Relaxed structures: InBNAs

In InBNAs, every As atom was replaced by P or Sb. Each began in the structure of InBNAs, and the atoms and the lattice relaxed within its symmetry.

InBNSb (R3m), held on the lattice of InBNAs, relaxed in PBEsol (VASP):
{"group": "R3m", "cell": {"a": 3.455, "c": 17.197}, "sites": [["B", "3a", 0, 0, 0.9784], ["In", "3a", 0, 0, 0.5166], ["N", "3a", 0, 0, 0.8914], ["Sb", "3a", 0, 0, 0.3636]]}
